Relaxed structures: In6TeSSe4

Biaxial strain was applied to In6TeSSe4 in the (001) plane. Positive strain is tensile. Indices refer to the conventional cell of the ordered crystal (Cm). The atoms and the rest of the lattice relaxed, so that the only stress is the imposed one.

In6TeSSe4 (Cm), -1.2% biaxial strain in the (001) plane, relaxed in PBE+D3(BJ) (Quantum ESPRESSO):
{"group": "Cm", "cell": {"a": 11.734, "b": 4.104, "c": 14.019, "beta": 110.46}, "sites": [["In", "2a", 0.108, 0, 0.3061], ["In", "2a", 0.1148, 0, 0.9842], ["In", "2a", 0.1153, 0, 0.6685], ["In", "2a", 0.3829, 0.5, 0.0004], ["In", "2a", 0.3864, 0.5, 0.3348], ["In", "2a", 0.3873, 0.5, 0.6888], ["S", "2a", 0.1565, 0.5, 0.8859], ["Se", "2a", 0.156, 0.5, 0.5591], ["Se", "2a", 0.1566, 0.5, 0.2011], ["Se", "2a", 0.3459, 0, 0.7983], ["Se", "2a", 0.3464, 0, 0.1123], ["Te", "2a", 0.3439, 0, 0.4604]]}

In6TeSSe4 (Cm), -2.4% biaxial strain in the (001) plane, relaxed in PBE+D3(BJ) (Quantum ESPRESSO):
{"group": "Cm", "cell": {"a": 11.593, "b": 4.054, "c": 14.414, "beta": 110.4}, "sites": [["In", "2a", 0.1068, 0, 0.3027], ["In", "2a", 0.1137, 0, 0.9815], ["In", "2a", 0.1141, 0, 0.6659], ["In", "2a", 0.384, 0.5, 0.003], ["In", "2a", 0.3875, 0.5, 0.3373], ["In", "2a", 0.3889, 0.5, 0.6931], ["S", "2a", 0.1576, 0.5, 0.8865], ["Se", "2a", 0.1585, 0.5, 0.2015], ["Se", "2a", 0.1588, 0.5, 0.5608], ["Se", "2a", 0.3441, 0, 0.7983], ["Se", "2a", 0.3447, 0, 0.1111], ["Te", "2a", 0.3414, 0, 0.4584]]}

In6TeSSe4 (Cm), -3.6% biaxial strain in the (001) plane, relaxed in PBE+D3(BJ) (Quantum ESPRESSO):
{"group": "Cm", "cell": {"a": 11.451, "b": 4.004, "c": 14.852, "beta": 110.39}, "sites": [["In", "2a", 0.1092, 0, 0.303], ["In", "2a", 0.1118, 0, 0.661], ["In", "2a", 0.1148, 0, 0.9943], ["In", "2a", 0.3869, 0.5, 0.3363], ["In", "2a", 0.3877, 0.5, 0.0214], ["In", "2a", 0.3944, 0.5, 0.7], ["S", "2a", 0.3409, 0, 0.1128], ["Se", "2a", 0.1576, 0.5, 0.8903], ["Se", "2a", 0.1577, 0.5, 0.202], ["Se", "2a", 0.3381, 0, 0.4372], ["Se", "2a", 0.34, 0, 0.7978], ["Te", "2a", 0.1609, 0.5, 0.5439]]}

In6TeSSe4 (Cm), -3.6% biaxial strain in the (001) plane, other dimensions held, relaxed in PBE+D3(BJ) (Quantum ESPRESSO):
{"group": "Cm", "cell": {"a": 11.449, "b": 4.004, "c": 13.602, "beta": 109.87}, "sites": [["In", "2a", 0.114, 0, 0.3135], ["In", "2a", 0.1146, 0, 0.6666], ["In", "2a", 0.117, 0, 0.9997], ["In", "2a", 0.3839, 0.5, 0.3305], ["In", "2a", 0.3847, 0.5, 0.0152], ["In", "2a", 0.3903, 0.5, 0.6912], ["S", "2a", 0.3447, 0, 0.1189], ["Se", "2a", 0.1524, 0.5, 0.198], ["Se", "2a", 0.1525, 0.5, 0.8827], ["Se", "2a", 0.3453, 0, 0.8028], ["Se", "2a", 0.3465, 0, 0.4464], ["Te", "2a", 0.1541, 0.5, 0.5346]]}
